Relaxed structures: Ba2LaTaO6

In Ba2LaTaO6, one Ta atom in 4 was replaced by Pd or Lu. All runs used one cell of 40 atoms, in which the atoms and the lattice relaxed.

Pd substituting for Ta in Ba2LaTaO6 (R-3), 1 in 4, spin-polarized, relaxed in r2SCAN:
{"group": "R-3", "cell": {"a": 12.25, "c": 14.814}, "sites": [["Ba", "6c", 0, 0, 0.2513], ["Ba", "18f", 0.0078, 0.5056, 0.2514], ["La", "3a", 0, 0, 0], ["La", "9e", 0, 0.5, 0], ["O", "18f", 0.0098, 0.7825, 0.7626], ["O", "18f", 0.0247, 0.2894, 0.7475], ["O", "18f", 0.0536, 0.1824, 0.9089], ["O", "18f", 0.0623, 0.9096, 0.4234], ["Pd", "3b", 0, 0, 0.5], ["Ta", "9d", 0, 0.5, 0.5]]}

Pd substituting for Ta in Ba2LaTaO6 (R-3), 1 in 4, spin-polarized, relaxed in PBEsol:
{"group": "R-3", "cell": {"a": 12.175, "c": 14.663}, "sites": [["Ba", "6c", 0, 0, 0.2518], ["Ba", "18f", 0.0086, 0.5064, 0.2519], ["La", "3a", 0, 0, 0], ["La", "9e", 0, 0.5, 0], ["O", "18f", 0.0093, 0.7848, 0.7624], ["O", "18f", 0.0255, 0.2921, 0.7461], ["O", "18f", 0.0505, 0.1821, 0.9094], ["O", "18f", 0.0615, 0.9084, 0.4229], ["Pd", "3b", 0, 0, 0.5], ["Ta", "9d", 0, 0.5, 0.5]]}

Lu substituting for Ta in Ba2LaTaO6 (R-3), 1 in 4, spin-polarized, relaxed in r2SCAN:
{"group": "R-3", "cell": {"a": 12.358, "c": 14.882}, "sites": [["Ba", "6c", 0, 0, 0.2521], ["Ba", "18f", 0.0038, 0.5019, 0.7476], ["La", "3a", 0, 0, 0], ["La", "9e", 0, 0.5, 0], ["Lu", "3b", 0, 0, 0.5], ["O", "18f", 0.0138, 0.2879, 0.7603], ["O", "18f", 0.0212, 0.7915, 0.7529], ["O", "18f", 0.0452, 0.8856, 0.4176], ["O", "18f", 0.0662, 0.1835, 0.9114], ["Ta", "9d", 0, 0.5, 0.5]]}

Lu substituting for Ta in Ba2LaTaO6 (R-3), 1 in 4, spin-polarized, relaxed in PBEsol:
{"group": "R-3", "cell": {"a": 12.27, "c": 14.761}, "sites": [["Ba", "6c", 0, 0, 0.2524], ["Ba", "18f", 0.0045, 0.5023, 0.7474], ["La", "3a", 0, 0, 0], ["La", "9e", 0, 0.5, 0], ["Lu", "3b", 0, 0, 0.5], ["O", "18f", 0.0118, 0.2889, 0.7614], ["O", "18f", 0.0217, 0.7938, 0.7513], ["O", "18f", 0.0429, 0.8833, 0.4173], ["O", "18f", 0.0654, 0.1831, 0.912], ["Ta", "9d", 0, 0.5, 0.5]]}
